Relaxed structures: Ga6AlAs7

One point defect at a time was put into Ga6AlAs7: Ga vacancy (site 2 of 2); As vacancy (site 1 of 3); Ga-on-As antisite (site 3 of 3). The perfect cell has 42 atoms. Its lattice was held, and the atoms relaxed.

A neutral Ga vacancy (site 2 of 2) in Ga6AlAs7 (R3), 42-atom cell, spin-polarized, relaxed in r2SCAN:
41
Lattice="0 0 9.8175 5.3024 -9.1841 0 5.3024 9.1841 0" pbc="T T T"
Ga 6.063 -6.992 2.339
Ga 1.508 -1.752 2.342
Ga 4.551 0.869 2.344
Ga 7.58 3.496 2.349
Al 5.38 -3.047 2.376
Ga 8.309 -0.516 2.364
Ga 3.734 4.875 2.368
As 10.591 -0.002 3.147
As 4.55 -5.237 3.166
As 3.795 -1.321 3.156
As 6.828 1.299 3.159
As 3.034 2.64 3.151
As 6.048 5.243 3.159
As 7.584 -2.621 3.363
Ga 4.6 -5.223 5.634
Ga 3.868 -1.294 5.628
Ga 6.809 1.248 5.625
Ga 2.983 2.692 5.618
Ga 6.004 5.283 5.626
Al 5.266 9.109 5.617
As 6.875 -4.604 6.364
As 3.022 -3.479 6.425
As 6.205 -1.03 6.363
As 2.265 0.442 6.419
As 9.101 1.747 6.428
As 5.291 3.048 6.423
As 4.339 6.94 6.364
Ga 6.824 -4.793 8.814
Ga 6.066 -0.889 8.814
Ga 4.527 6.993 8.815
Ga 3.047 -3.492 8.888
Ga 2.275 0.436 8.874
Ga 9.092 1.737 8.889
Al 5.295 3.067 8.887
As 6.064 -6.986 9.688
As 5.324 -3.058 9.711
As 1.504 -1.752 9.688
As 8.323 -0.456 9.701
As 4.55 0.865 9.691
As 7.577 3.499 9.703
As 3.776 4.825 9.705

A neutral Ga vacancy (site 2 of 2) in Ga6AlAs7 (R3), 42-atom cell, spin-polarized, relaxed in PBEsol:
41
Lattice="0 0 9.8093 5.2947 -9.1706 0 5.2947 9.1706 0" pbc="T T T"
Ga 6.053 -6.98 2.338
Ga 1.505 -1.751 2.339
Ga 4.545 0.867 2.344
Al 5.399 -3.036 2.383
Ga 8.289 -0.539 2.37
Ga 7.568 3.492 2.354
Ga 3.711 4.885 2.374
As 10.572 -0.002 3.145
As 3.033 2.638 3.149
As 4.545 -5.223 3.169
As 3.79 -1.322 3.157
As 6.824 1.292 3.16
As 6.032 5.234 3.16
As 7.576 -2.616 3.454
Ga 4.614 -5.214 5.647
Ga 3.887 -1.28 5.637
Ga 6.791 1.224 5.637
Ga 2.954 2.705 5.627
Ga 5.983 5.296 5.638
Al 5.256 9.06 5.628
As 6.89 -4.513 6.321
As 6.254 -1.096 6.322
As 4.237 6.903 6.322
As 3.018 -3.471 6.414
As 2.265 0.443 6.407
As 9.092 1.74 6.419
As 5.279 3.041 6.409
Ga 6.813 -4.784 8.776
Ga 6.06 -0.885 8.777
Ga 4.523 6.984 8.776
Ga 3.052 -3.483 8.883
Ga 2.272 0.437 8.868
Ga 9.077 1.725 8.886
Al 5.279 3.07 8.883
As 6.058 -6.967 9.672
As 5.327 -3.049 9.701
As 1.495 -1.751 9.672
As 8.31 -0.466 9.694
As 4.55 0.856 9.677
As 7.569 3.496 9.694
As 3.76 4.83 9.699

A neutral As vacancy (site 1 of 3) in Ga6AlAs7 (R3), 42-atom cell, spin-polarized, relaxed in r2SCAN:
{"group": "P3", "cell": {"a": 10.605, "c": 9.817}, "sites": [["Al", "1a", 0, 0, 0.5408], ["Al", "1b", "1/3", "2/3", 0.9052], ["Al", "1c", "2/3", "1/3", 0.2378], ["As", "1b", "1/3", "2/3", 0.6555], ["As", "1c", "2/3", "1/3", 0.9888], ["As", "3d", 0.0466, 0.8134, 0.6472], ["As", "3d", 0.0945, 0.6207, 0.9858], ["As", "3d", 0.1446, 0.4257, 0.3202], ["As", "3d", 0.2338, 0.0463, 0.9948], ["As", "3d", 0.4254, 0.2825, 0.3226], ["As", "3d", 0.4737, 0.0946, 0.6566], ["Ga", "3d", 0.046, 0.8127, 0.9011], ["Ga", "3d", 0.0923, 0.6156, 0.237], ["Ga", "3d", 0.1441, 0.4293, 0.5701], ["Ga", "3d", 0.2159, 0.0425, 0.2509], ["Ga", "3d", 0.4297, 0.2878, 0.5726], ["Ga", "3d", 0.4739, 0.0945, 0.9079]]}

A neutral As vacancy (site 1 of 3) in Ga6AlAs7 (R3), 42-atom cell, spin-polarized, relaxed in PBEsol:
{"group": "P3", "cell": {"a": 10.589, "c": 9.809}, "sites": [["Al", "1a", 0, 0, 0.5289], ["Al", "1b", "1/3", "2/3", 0.9054], ["Al", "1c", "2/3", "1/3", 0.238], ["As", "1b", "1/3", "2/3", 0.6555], ["As", "1c", "2/3", "1/3", 0.9888], ["As", "3d", 0.0461, 0.8152, 0.6457], ["As", "3d", 0.0941, 0.6214, 0.9854], ["As", "3d", 0.1446, 0.4249, 0.3201], ["As", "3d", 0.2331, 0.046, 0.9966], ["As", "3d", 0.4242, 0.2811, 0.3235], ["As", "3d", 0.473, 0.0943, 0.6572], ["Ga", "3d", 0.0456, 0.8137, 0.9], ["Ga", "3d", 0.0914, 0.6149, 0.2366], ["Ga", "3d", 0.1444, 0.4288, 0.5701], ["Ga", "3d", 0.2114, 0.0412, 0.2532], ["Ga", "3d", 0.4294, 0.2882, 0.5737], ["Ga", "3d", 0.4733, 0.0942, 0.9086]]}

A neutral Ga-on-As antisite (site 3 of 3) in Ga6AlAs7 (R3), 42-atom cell, relaxed in r2SCAN:
42
Lattice="0 0 9.8175 5.3024 -9.1841 0 5.3024 9.1841 0" pbc="T T T"
Ga 6.063 -6.993 2.321
Al 5.294 -3.065 2.33
Ga 1.515 -1.754 2.347
Ga 8.326 -0.444 2.348
Ga 4.541 0.873 2.339
Ga 7.581 3.488 2.327
Ga 3.789 4.812 2.355
As 5.302 -9.179 3.135
As 6.07 5.239 3.15
As 4.545 -5.252 3.158
As 7.565 -2.63 3.152
As 3.791 -1.313 3.163
As 6.813 1.313 3.16
As 3.026 2.62 3.162
Al 5.303 -9.173 5.596
Ga 4.547 -5.249 5.612
Ga 7.617 -2.613 5.622
Ga 3.77 -1.308 5.615
Ga 6.812 1.293 5.611
Ga 3.047 2.637 5.614
Ga 6.038 5.281 5.616
As 6.82 -4.809 6.425
As 3.032 -3.502 6.424
As 6.052 -0.889 6.422
As 2.268 0.448 6.43
As 9.082 1.75 6.431
As 5.317 3.066 6.421
Ga 4.55 6.999 6.441
Ga 6.826 -4.804 8.879
Ga 3.027 -3.494 8.878
Ga 6.061 -0.874 8.879
Ga 2.272 0.427 8.889
Ga 9.089 1.74 8.888
Al 5.298 3.064 8.881
Ga 4.54 6.997 8.866
As 6.062 -6.996 9.688
As 5.303 -3.062 9.693
As 1.508 -1.754 9.71
As 8.332 -0.443 9.712
As 4.544 0.874 9.702
As 7.576 3.499 9.691
As 3.79 4.816 9.716

A neutral Ga-on-As antisite (site 3 of 3) in Ga6AlAs7 (R3), 42-atom cell, relaxed in PBEsol:
42
Lattice="0 0 9.8093 5.2947 -9.1706 0 5.2947 9.1706 0" pbc="T T T"
Ga 6.055 -6.982 2.318
Al 5.286 -3.06 2.327
Ga 1.513 -1.751 2.345
Ga 8.314 -0.444 2.346
Ga 4.534 0.872 2.337
Ga 7.57 3.482 2.324
Ga 3.783 4.804 2.353
As 5.295 -9.164 3.132
As 6.062 5.231 3.148
As 4.538 -5.246 3.157
As 7.555 -2.626 3.152
As 3.784 -1.309 3.163
As 6.803 1.311 3.158
As 3.022 2.616 3.161
Al 5.295 -9.166 5.593
Ga 4.537 -5.243 5.609
Ga 7.611 -2.616 5.617
Ga 3.765 -1.306 5.612
Ga 6.801 1.287 5.606
Ga 3.044 2.634 5.61
Ga 6.024 5.277 5.609
As 6.808 -4.802 6.418
As 3.022 -3.495 6.418
As 6.047 -0.893 6.416
As 2.267 0.45 6.425
As 9.067 1.748 6.426
As 5.313 3.064 6.411
Ga 4.541 6.992 6.44
Ga 6.817 -4.798 8.87
Ga 3.022 -3.488 8.87
Ga 6.054 -0.872 8.87
Ga 2.269 0.425 8.881
Ga 9.075 1.736 8.88
Al 5.289 3.06 8.872
Ga 4.534 6.987 8.858
As 6.053 -6.985 9.678
As 5.295 -3.057 9.682
As 1.504 -1.752 9.703
As 8.321 -0.443 9.705
As 4.538 0.871 9.695
As 7.567 3.494 9.683
As 3.783 4.812 9.709
